Relaxed structures: VB2

Hydrostatic pressure was applied to VB2. The atoms and the lattice relaxed at each pressure.

VB2 (P6/mmm), relaxed in PBE (SIESTA):
{"group": "P6/mmm", "cell": {"a": 3.008, "c": 3.028}, "sites": [["B", "2d", "1/3", "2/3", 0.5], ["V", "1a", 0, 0, 0]]}

VB2 (P6/mmm), at 5 GPa, relaxed in LDA (VASP):
{"group": "P6/mmm", "cell": {"a": 2.951, "c": 2.951}, "sites": [["B", "2d", "1/3", "2/3", 0.5], ["V", "1a", 0, 0, 0]]}

VB2 (P6/mmm), at 5 GPa, relaxed in PBE (SIESTA):
{"group": "P6/mmm", "cell": {"a": 2.993, "c": 3.006}, "sites": [["B", "2d", "1/3", "2/3", 0.5], ["V", "1a", 0, 0, 0]]}

VB2 (P6/mmm), at 10 GPa, relaxed in LDA (VASP):
{"group": "P6/mmm", "cell": {"a": 2.939, "c": 2.933}, "sites": [["B", "2d", "1/3", "2/3", 0.5], ["V", "1a", 0, 0, 0]]}

VB2 (P6/mmm), at 10 GPa, relaxed in PBE (SIESTA):
{"group": "P6/mmm", "cell": {"a": 2.979, "c": 2.982}, "sites": [["B", "2d", "1/3", "2/3", 0.5], ["V", "1a", 0, 0, 0]]}

VB2 (P6/mmm), at 15 GPa, relaxed in LDA (VASP):
{"group": "P6/mmm", "cell": {"a": 2.927, "c": 2.916}, "sites": [["B", "2d", "1/3", "2/3", 0.5], ["V", "1a", 0, 0, 0]]}
